Relaxed structures: AlB3N4

In AlB3N4, every Al atom was replaced by Ga or In. Each began in the structure of AlB3N4, and the atoms and the lattice relaxed within its symmetry.

GaB3N4 (Imm2), unstable to distortion according to a learned potential, relaxed in rev-vdW-DF2 (VASP):
{"group": "Imm2", "cell": {"a": 2.657, "b": 13.282, "c": 4.761}, "sites": [["B", "2b", 0, 0.5, 0.9836], ["B", "4d", 0, 0.2504, 0.0158], ["Ga", "2a", 0, 0, 0.9743], ["N", "2a", 0, 0, 0.6117], ["N", "2b", 0, 0.5, 0.6986], ["N", "4d", 0, 0.2508, 0.35]]}

InB3N4 (Imm2), unstable to distortion according to a learned potential, relaxed in rev-vdW-DF2 (VASP):
{"group": "Imm2", "cell": {"a": 2.692, "b": 13.223, "c": 5.12}, "sites": [["B", "2b", 0, 0.5, 0.0162], ["B", "4d", 0, 0.2506, 0.9919], ["In", "2a", 0, 0, 0.0351], ["N", "2a", 0, 0, 0.4033], ["N", "2b", 0, 0.5, 0.2766], ["N", "4d", 0, 0.2513, 0.6425]]}
